Relaxed structures: Ge2BiGaS5

In Ge2BiGaS5, every Ga atom was replaced by Al, Sc or In. Each began in the structure of Ge2BiGaS5, and the atoms and the lattice relaxed within its symmetry.

Ge2BiScS5 (P3m1), held on the lattice of Ge2BiGaS5, relaxed in rev-vdW-DF2 (VASP):
{"group": "P3m1", "cell": {"a": 3.8, "c": 15.271}, "sites": [["Bi", "1a", 0, 0, 0.672], ["Ge", "1b", "1/3", "2/3", 0.9016], ["Ge", "1c", "2/3", "1/3", 0.106], ["S", "1a", 0, 0, 0.009], ["S", "1b", "1/3", "2/3", 0.2149], ["S", "1b", "1/3", "2/3", 0.5712], ["S", "1c", "2/3", "1/3", 0.3994], ["S", "1c", "2/3", "1/3", 0.8057], ["Sc", "1a", 0, 0, 0.3202]]}
